Tetragonal Zr2WRh from first principles

Zr2WRh was derived from Ti2WRh (P4/mmm) by replacing Ti by Zr.

Method
Our DFT code relaxed the cell in r2SCAN, with our DFT code's soft PAW datasets, plane waves to 500 eV, Gaussian smearing of 0.1 eV. A copy was also relaxed with the hybrid HSE06 (our DFT code).

Computing times, on virtual CPUs of a shared Intel Xeon server
Method | k-points | One run
r2SCAN (our DFT code) | 11×11×6 | 47 s on 1 CPU
rSCAN (VASP) | 11×11×6 | not given
OFR2 (VASP) | 11×11×6 | not given
HSE06 (our DFT code) | 9×9×5 | 68 s on 2 CPUs
One run is the wall time to compute the 4-atom cell from scratch, at fixed geometry with those k-points, plus any analysis of its bands, orbitals and charges, which differs between methods.

The plasma energy is the unscreened one, from the bands' slopes on the Fermi surface, which was sampled on a fine grid of its own, and not on the k-mesh. It is not the plasmon's energy, which is shifted by transitions between bands. Among metals that have been measured, Drude fits to optical data mostly come within 10% of such values for simple and noble metals. They are up to about 40% lower for transition metals and their compounds, and lower still for strongly correlated ones. The mean over directions is a root mean square. Spin-orbit coupling can matter with W: in tests on metals with 5d elements, it lowered the plasma energy by 5% typically and 17% at most. The resistivity is only the part that phonons cause in a perfect, ordered crystal, by the Boltzmann equation with harmonic phonons and no thermal expansion. In tests, half of 74 compounds measured 1.1 to 2 times r2SCAN's value, or 1.2 to 2.1 times PBEsol's, in part from their defects. A quarter measured more, carbides often several times as much, and a few about a third less than was computed. Spin-orbit coupling is left out, and can matter with W: in tests with Ta, W, Re, Ir and Pt, leaving it out put the resistivity 4 to 36% low. The mean over directions is the inverse of the mean conductivity, and is near a polycrystal's value. HSE06 tends to make a metal's bands too wide and its moments too large, so a GGA is often nearer to measurement.

Structure
The crystal is tetragonal (P4/mmm). Its primitive cell in extended XYZ format, in Å:
4
Lattice="3.3055 0 0 0 3.3055 0 0 0 6.6469" pbc="T T T"
Zr 0 0 1.67
Zr 0 0 4.977
Rh 1.653 1.653 3.323
W 1.653 1.653 0

Stability
At 0 K, r2SCAN finds no imaginary vibration in a supercell of 128 atoms.

Properties
Method | Formation energy (eV/atom) | Volume per atom (Å³) | Resistivity from phonons at 300 K (mean over directions), in μΩ cm | Drude plasma energy (mean over directions), in eV
r2SCAN | −0.379 | 18.16 | 20.2 | 4.61
HSE06 | −0.426 | 18.01 | n/a | n/a

It has no band gap in r2SCAN, and the states at the Fermi level are mainly W d and Zr d. It has none in HSE06 either.